Trigonal CrRu3Si4 from first principles

This crystal was derived from CrCo3Si4 (R3; itself made from CoSi by substitution) by replacing Co by Ru.

Structure relaxed by PBEsol in a DFT program. Also run on that structure: r2SCAN. Relaxed separately: the machine-learned potential PET-OMat-S.

Computing times, on virtual CPUs of a shared Intel Xeon (Granite Rapids) server
Method | k-points | One run
PBEsol | 8×8×8 | 3 min on 2 CPUs
r2SCAN | 8×8×8 | 4.5 min on 2 CPUs
PET-OMat-S | n/a | under 1 s on 1 CPU
One run is the wall time to compute the 8-atom cell from scratch, at fixed geometry with those k-points, plus any analysis of its bands, orbitals and charges, which differs between methods.

The density of states is a broadened average over interpolated bands, and can be 20% or more from the value at the Fermi level itself. Bulk CrRu3Si4 was computed with parallel spins. At its relaxed geometry under PBEsol, the lower of two antiparallel starts ends within 15 meV per magnetic atom, so the true order is left open.

The crystal is trigonal (R3). Its primitive cell in fractional coordinates:
a, b, c = 4.658, 4.658, 4.658 Å; α, β, γ = 89.77°, 89.77°, 89.77°
Si 0.6576 0.8421 0.3421
Si 0.3421 0.6576 0.8421
Si 0.8421 0.3421 0.6576
Si 0.1578 0.1578 0.1578
Cr 0.8656 0.8656 0.8656
Ru 0.3651 0.1299 0.6398
Ru 0.6398 0.3651 0.1299
Ru 0.1299 0.6398 0.3651

Formation energy (eV/atom): PBEsol gives −0.614, PET-OMat-S gives −0.520
Spin moment per atom (μB): PBEsol gives 0.17, r2SCAN gives 0.25
Volume per atom (Å³): PBEsol gives 12.64, PET-OMat-S gives 13.05
Bulk modulus (GPa): PET-OMat-S gives 192
Density of states at E_F (states/eV per atom): PBEsol gives 0.54, r2SCAN gives 0.31

It has no band gap in PBEsol, and the states at the Fermi level are mainly Ru d and Cr d.

At 0 K, PET-OMat-S finds no imaginary vibration in a supercell of 64 atoms.